Relaxed structures: HfTiNi2Si2

One point defect at a time was put into HfTiNi2Si2: Ni vacancy (12-fold site); Hf vacancy. The perfect cell has 24 atoms. Its lattice was held, and the atoms relaxed.

HfTiNi2Si2 (Pmn21), relaxed in PBEsol (VASP):
{"group": "Pmn2_1", "cell": {"a": 3.696, "b": 6.232, "c": 7.057}, "sites": [["Hf", "2a", 0, 0.2663, 0.1842], ["Ni", "2a", 0, 0.3956, 0.5605], ["Ni", "2a", 0, 0.8862, 0.9401], ["Si", "2a", 0, 0.0292, 0.6179], ["Si", "2a", 0, 0.5107, 0.879], ["Ti", "2a", 0, 0.7729, 0.3184]]}

A neutral Ni vacancy (12-fold site) in HfTiNi2Si2 (Pmn21), 24-atom cell, relaxed in r2SCAN (VASP):
23
Lattice="-3.7117 6.2646 0 -3.7117 -6.2646 0 3.7117 0 7.074" pbc="T T T"
Ni -5.568 -2.518 0.427
Ni -1.856 -2.472 0.461
Si -5.568 -0.221 0.794
Si -1.856 -0.169 0.811
Hf -3.676 -4.624 1.347
Hf -3.748 1.641 1.347
Ti -3.68 -1.459 2.214
Ti -0.032 -1.459 2.214
Si -1.856 3.088 2.687
Si -1.856 -3.248 2.77
Ni -1.856 0.713 3.104
Ni -3.68 2.515 3.988
Ni -0.031 2.515 3.988
Si -3.784 0.225 4.297
Si 0.073 0.225 4.297
Hf -1.856 -1.627 4.882
Hf -1.856 4.629 4.861
Ti -1.856 1.424 5.75
Ti 1.856 1.426 5.763
Si 0.016 -3.069 6.247
Si -0.016 3.196 6.247
Ni 0.007 -0.722 6.639
Ni -0.007 5.543 6.639

A neutral Ni vacancy (12-fold site) in HfTiNi2Si2 (Pmn21), 24-atom cell, relaxed in PBEsol (VASP):
23
Lattice="-3.6961 6.232 0 -3.6961 -6.232 0 3.6961 0 7.0566" pbc="T T T"
Ni -5.544 -2.503 0.422
Ni -1.848 -2.467 0.457
Si -5.544 -0.22 0.812
Si -1.848 -0.17 0.818
Hf -3.662 -4.597 1.341
Hf -3.73 1.635 1.341
Ti -3.659 -1.451 2.212
Ti -0.037 -1.451 2.212
Si -1.848 3.075 2.672
Si -1.848 -3.244 2.763
Ni -1.848 0.706 3.1
Ni -3.66 2.51 3.978
Ni -0.036 2.51 3.978
Si -3.784 0.23 4.277
Si 0.087 0.23 4.277
Hf -1.848 4.597 4.848
Hf -1.848 -1.615 4.86
Ti -1.848 1.406 5.741
Ti 1.848 1.415 5.766
Si 0.014 -3.056 6.227
Si -0.014 3.176 6.227
Ni 0.006 -0.712 6.622
Ni -0.006 5.52 6.622

A neutral Hf vacancy in HfTiNi2Si2 (Pmn21), 24-atom cell, relaxed in r2SCAN (VASP):
23
Lattice="-3.7117 6.2646 0 -3.7117 -6.2646 0 3.7117 0 7.074" pbc="T T T"
Ni -5.568 -2.503 0.436
Ni -1.856 -2.5 0.44
Si -1.856 -0.175 0.812
Si -5.568 -0.222 0.85
Hf -3.671 -4.57 1.284
Hf -3.753 1.694 1.284
Ti -3.687 -1.439 2.268
Ti -0.024 -1.439 2.268
Si -1.856 3.053 2.67
Si -1.856 -3.209 2.884
Ni -1.856 -5.574 3.116
Ni -1.856 0.659 3.083
Ni -3.657 2.434 3.968
Ni -0.055 2.434 3.968
Si -3.638 0.119 4.392
Si -0.073 0.119 4.392
Hf -1.856 4.609 4.836
Ti 1.856 1.441 5.732
Ti -1.856 1.46 5.785
Si -0.072 -2.959 6.157
Si 0.072 3.305 6.157
Ni 0.014 -0.666 6.632
Ni -0.014 5.599 6.632

A neutral Hf vacancy in HfTiNi2Si2 (Pmn21), 24-atom cell, relaxed in PBEsol (VASP):
23
Lattice="-3.6961 6.232 0 -3.6961 -6.232 0 3.6961 0 7.0566" pbc="T T T"
Ni -5.544 -2.488 0.432
Ni -1.848 -2.488 0.435
Si -1.848 -0.171 0.819
Si -5.544 -0.214 0.854
Hf -3.651 -4.536 1.276
Hf -3.742 1.696 1.276
Ti -3.679 -1.429 2.258
Ti -0.017 -1.429 2.258
Si -1.848 3.039 2.656
Si -1.848 -3.175 2.887
Ni -1.848 -5.548 3.118
Ni -1.848 0.66 3.073
Ni -3.64 2.416 3.955
Ni -0.056 2.416 3.955
Si -3.612 0.103 4.39
Si -0.084 0.103 4.39
Hf -1.848 4.578 4.821
Ti 1.848 1.42 5.72
Ti -1.848 1.455 5.78
Si -0.08 -2.945 6.129
Si 0.08 3.287 6.129
Ni 0.012 -0.661 6.621
Ni -0.012 5.571 6.621
